Relaxed structures: In3GaSe3S

Sheets with different numbers of (100) layers were taken from layered In3GaSe3S, stacked as in the bulk. Indices refer to the conventional cell of the ordered crystal (Pm). Each sheet stands free in vacuum, and its atoms and in-plane lattice relaxed.

In3GaSe3S (Pm), relaxed in r2SCAN+D3(BJ):
{"group": "Pm", "cell": {"a": 8.599, "b": 3.911, "c": 13.558, "beta": 104.97}, "sites": [["Ga", "1a", 0.3336, 0, 0.0542], ["Ga", "1b", 0.3345, 0.5, 0.3], ["In", "1a", 0.0028, 0, 0.4978], ["In", "1a", 0.0179, 0, 0.0046], ["In", "1a", 0.3365, 0, 0.554], ["In", "1b", 0.0188, 0.5, 0.2548], ["In", "1b", 0.3334, 0.5, 0.8125], ["In", "1b", 0.9991, 0.5, 0.7498], ["S", "1a", 0.4643, 0, 0.9233], ["S", "1a", 0.8743, 0, 0.3098], ["Se", "1a", 0.4731, 0, 0.3983], ["Se", "1a", 0.8472, 0, 0.8127], ["Se", "1b", 0.4641, 0.5, 0.157], ["Se", "1b", 0.4915, 0.5, 0.6686], ["Se", "1b", 0.8434, 0.5, 0.5552], ["Se", "1b", 0.8579, 0.5, 0.0625]]}

In3GaSe3S (Pm), relaxed in rVV10:
{"group": "Pm", "cell": {"a": 8.543, "b": 4.002, "c": 13.866, "beta": 105.41}, "sites": [["Ga", "1a", 0.3389, 0, 0.0553], ["Ga", "1b", 0.3383, 0.5, 0.3005], ["In", "1a", 0.0142, 0, 0.0045], ["In", "1a", 0.34, 0, 0.5541], ["In", "1a", 0.9976, 0, 0.4964], ["In", "1b", 0.0135, 0.5, 0.2539], ["In", "1b", 0.3384, 0.5, 0.8136], ["In", "1b", 0.9953, 0.5, 0.7494], ["S", "1a", 0.472, 0, 0.9245], ["S", "1a", 0.8662, 0, 0.3083], ["Se", "1a", 0.4814, 0, 0.3998], ["Se", "1a", 0.8397, 0, 0.8118], ["Se", "1b", 0.474, 0.5, 0.1589], ["Se", "1b", 0.4985, 0.5, 0.6695], ["Se", "1b", 0.8352, 0.5, 0.554], ["Se", "1b", 0.8492, 0.5, 0.061]]}

In3GaSe3S (Pm), relaxed in r2SCAN+D4:
{"group": "Pm", "cell": {"a": 8.649, "b": 3.917, "c": 13.573, "beta": 104.89}, "sites": [["Ga", "1a", 0.3323, 0, 0.0539], ["Ga", "1b", 0.3338, 0.5, 0.2999], ["In", "1a", 0.0039, 0, 0.4982], ["In", "1a", 0.0182, 0, 0.0047], ["In", "1a", 0.3361, 0, 0.554], ["In", "1b", 0.0198, 0.5, 0.2551], ["In", "1b", 0.3323, 0.5, 0.8121], ["In", "1b", 0.9996, 0.5, 0.7499], ["S", "1a", 0.462, 0, 0.9228], ["S", "1a", 0.8766, 0, 0.3103], ["Se", "1a", 0.4716, 0, 0.3981], ["Se", "1a", 0.8487, 0, 0.813], ["Se", "1b", 0.4621, 0.5, 0.1565], ["Se", "1b", 0.4904, 0.5, 0.6684], ["Se", "1b", 0.8453, 0.5, 0.5555], ["Se", "1b", 0.8596, 0.5, 0.063]]}

A sheet of In3GaSe3S (Pm), 1 layer, relaxed in r2SCAN+D3(BJ):
16
Lattice="3.9111 0 0 0 13.5288 0 0 0 18.4633" pbc="T T F"
Se 1.956 7.844 6.541
Se 0 11.315 6.532
Se 1.956 1.182 6.651
S 0 4.488 6.841
In 1.956 10.141 7.814
In 0 6.753 7.903
In 0 0.011 7.951
In 1.956 3.413 8.023
Ga 1.956 3.321 10.64
In 1.956 10.235 10.597
Ga 0 13.507 10.574
In 0 6.77 10.683
Se 1.956 1.074 11.672
S 0 11.455 11.678
Se 0 4.343 11.803
Se 1.956 7.973 11.989

A sheet of In3GaSe3S (Pm), 1 layer, relaxed in rVV10:
16
Lattice="3.9885 0 0 0 13.7853 0 0 0 18.4633" pbc="T T F"
Se 1.994 7.987 6.495
Se 0 11.529 6.479
Se 1.994 1.208 6.597
S 0 4.575 6.806
In 1.994 10.332 7.786
In 0 0.014 7.922
In 0 6.88 7.886
In 1.994 3.479 8.001
In 1.994 10.429 10.616
Ga 0 13.763 10.591
Ga 1.994 3.385 10.664
In 0 6.898 10.713
Se 1.994 1.091 11.724
S 0 11.67 11.71
Se 0 4.427 11.859
Se 1.994 8.127 12.042

A sheet of In3GaSe3S (Pm), 1 layer, relaxed in r2SCAN+D4:
16
Lattice="3.914 0 0 0 13.5396 0 0 0 18.4633" pbc="T T F"
Se 1.957 7.85 6.543
Se 0 11.324 6.533
Se 1.957 1.183 6.65
S 0 4.492 6.842
In 1.957 10.148 7.814
In 0 0.011 7.949
In 0 6.758 7.903
In 1.957 3.415 8.022
Ga 1.957 3.323 10.64
In 1.957 10.244 10.599
Ga 0 13.519 10.573
In 0 6.775 10.685
Se 1.957 1.075 11.671
S 0 11.466 11.677
Se 0 4.346 11.802
Se 1.957 7.979 11.989

A sheet of In3GaSe3S (Pm), 2 layers, relaxed in r2SCAN+D3(BJ):
32
Lattice="3.913 0 0 0 13.5406 0 0 0 26.6993" pbc="T T F"
Se 1.957 7.865 6.483
Se 0 11.338 6.5
Se 1.957 1.174 6.631
S 0 4.48 6.785
In 0 6.754 7.826
In 1.957 10.156 7.771
In 0 0.012 7.939
In 1.957 3.416 7.981
Ga 1.957 3.323 10.599
In 0 6.76 10.6
In 1.957 10.26 10.554
Ga 0 13.528 10.565
Se 1.957 1.088 11.658
Se 0 4.351 11.749
S 0 11.464 11.653
Se 1.957 7.969 11.89
Se 1.957 5.636 14.834
Se 0 9.113 14.847
Se 1.957 12.493 14.925
S 0 2.268 15.094
In 1.957 7.93 16.114
In 0 4.525 16.175
In 0 11.345 16.244
In 1.957 1.192 16.278
Ga 1.957 1.106 18.9
In 1.957 8.027 18.894
Ga 0 11.308 18.863
In 0 4.553 18.955
S 0 9.253 19.967
Se 1.957 12.408 19.953
Se 0 2.124 20.064
Se 1.957 5.752 20.265

A sheet of In3GaSe3S (Pm), 2 layers, relaxed in rVV10:
32
Lattice="3.9963 0 0 0 13.8175 0 0 0 26.6993" pbc="T T F"
Se 1.998 8.026 6.46
Se 0 11.575 6.482
Se 1.998 1.198 6.617
S 0 4.57 6.776
In 0 6.889 7.824
In 1.998 10.366 7.772
In 0 0.016 7.951
In 1.998 3.488 7.987
In 0 6.896 10.644
In 1.998 10.472 10.602
Ga 0 13.806 10.626
Ga 1.998 3.391 10.654
S 0 11.695 11.722
Se 1.998 1.112 11.751
Se 0 4.445 11.832
Se 1.998 8.13 11.956
Se 1.998 5.748 14.762
Se 0 9.297 14.776
Se 1.998 12.747 14.837
S 0 2.315 15.019
In 0 4.613 16.127
In 1.998 8.091 16.071
In 1.998 1.216 16.215
In 0 11.581 16.187
Ga 1.998 1.128 18.886
In 1.998 8.191 18.896
Ga 0 11.54 18.853
In 0 4.643 18.955
S 0 9.443 19.975
Se 1.998 12.661 19.972
Se 0 2.166 20.083
Se 1.998 5.867 20.288

A sheet of In3GaSe3S (Pm), 2 layers, relaxed in r2SCAN+D4:
32
Lattice="3.9173 0 0 0 13.5554 0 0 0 26.6993" pbc="T T F"
Se 1.959 7.871 6.461
Se 0 11.349 6.476
Se 1.959 1.175 6.606
S 0 4.485 6.764
In 1.959 10.166 7.746
In 0 6.76 7.804
In 0 0.011 7.912
In 1.959 3.419 7.956
In 1.959 10.269 10.531
Ga 0 13.541 10.54
Ga 1.959 3.325 10.577
In 0 6.767 10.581
Se 1.959 1.087 11.632
S 0 11.476 11.626
Se 0 4.354 11.727
Se 1.959 7.977 11.87
Se 1.959 5.642 14.858
Se 0 9.123 14.869
Se 1.959 12.509 14.948
S 0 2.272 15.121
In 1.959 7.94 16.136
In 0 4.532 16.199
In 1.959 1.194 16.302
In 0 11.358 16.264
Ga 1.959 1.107 18.925
In 1.959 8.038 18.918
Ga 0 11.322 18.885
In 0 4.559 18.982
S 0 9.265 19.988
Se 1.959 12.422 19.975
Se 0 2.127 20.088
Se 1.959 5.76 20.29
